Relaxed structures: CdInGaO4

In CdInGaO4, every Cd atom was replaced by Cu or Zn. Each began in the structure of CdInGaO4, and the atoms and the lattice relaxed within its symmetry.

ZnInGaO4 (Imma), relaxed in PBE (VASP):
{"group": "Imma", "cell": {"a": 6.133, "b": 6.274, "c": 8.765}, "sites": [["Ga", "4d", 0.25, 0.25, 0.75], ["In", "4a", 0, 0, 0], ["O", "8h", 0, 0.0277, 0.7508], ["O", "8i", 0.2428, 0.25, 0.9806], ["Zn", "4e", 0, 0.25, 0.3779]]}

ZnInGaO4 (Imma), held on the lattice of CdInGaO4, relaxed in PBE (VASP):
{"group": "Imma", "cell": {"a": 6.282, "b": 6.499, "c": 9.051}, "sites": [["Ga", "4c", 0.25, 0.25, 0.25], ["In", "4a", 0, 0, 0], ["O", "8h", 0, 0.0321, 0.2465], ["O", "8i", 0.2394, 0.25, 0.0194], ["Zn", "4e", 0, 0.25, 0.6173]]}
